Orthorhombic CoPd5HfGe4 from first principles

CoPd5HfGe4 was built from Ni6HfGe4 (P-6m2) by replacing Ni by Co, then replacing 83.3% of the Co by Pd in an ordered pattern.

Our DFT code relaxed the cell in r2SCAN, with our DFT code's soft PAW datasets, plane waves to 500 eV, Gaussian smearing of 0.1 eV. A copy was also relaxed with the hybrid HSE06 (our DFT code) and PBEsol (our DFT code).

Computing times, on virtual CPUs of a shared AMD EPYC server
Method | k-points | One run
r2SCAN (our DFT code) | 5×5×8 | 3.2 min on 1 CPU
r2SCAN (VASP) | 5×5×8 | not given
PBEsol (our DFT code) | 5×5×8 | 2.2 min on 1 CPU
rMS-RPBEl (VASP) | 5×5×8 | not given
r2SCAN (our DFT code, second run) | 5×5×8 | 99 s on 1 CPU
HSE06 (our DFT code) | 5×5×8 | 2.1 min on 8 CPUs
HISS (our DFT code) | 5×5×8 | 2.1 min on 8 CPUs
One run is the wall time to compute the 11-atom cell from scratch, at fixed geometry with those k-points, plus any analysis of its bands, orbitals and charges, which differs between methods.

The properties listed below are for a state with no moment on Co. HSE06 tends to make a metal's bands too wide and its moments too large, so a GGA is often nearer to measurement. The density of states is a broadened average over interpolated bands, and can be 20% or more from the value at the Fermi level itself.

The crystal is orthorhombic (Amm2). Its primitive cell in JSON:
{"lattice_angstrom": [[7.3375, 0.0, 0.0], [-3.6688, 6.2068, 0.0], [0.0, 0.0, 3.7159]], "species": ["Pd", "Pd", "Pd", "Pd", "Pd", "Co", "Ge", "Ge", "Ge", "Ge", "Hf"], "fractional": [[0.5314, 0.461, 0.0], [0.9295, 0.461, 0.0], [0.5331, 0.0662, 0.0], [0.1949, 0.7999, 0.5], [0.605, 0.7999, 0.5], [0.1888, 0.3775, 0.5], [0.3222, 0.6445, 0.0], [0.8222, 0.1891, 0.5], [0.3669, 0.1891, 0.5], [0.8175, 0.635, 0.5], [0.0217, 0.0434, 0.0]]}

Formation energy (eV/atom): r2SCAN gives −0.447, HSE06 gives −0.555, PBEsol gives −0.535
Volume per atom (Å³): r2SCAN gives 15.38, HSE06 gives 15.27, PBEsol gives 15.11
Density of states within 0.4 eV of E_F (states/eV per atom): r2SCAN gives 0.43, HSE06 gives 0.31, PBEsol gives 0.45

It has no band gap in r2SCAN. It has none in HSE06 or HISS either.

At 0 K, the machine-learned potential PET-OMat-S finds it unstable, with imaginary vibration in a supercell of 22 atoms (down to 50i cm⁻¹).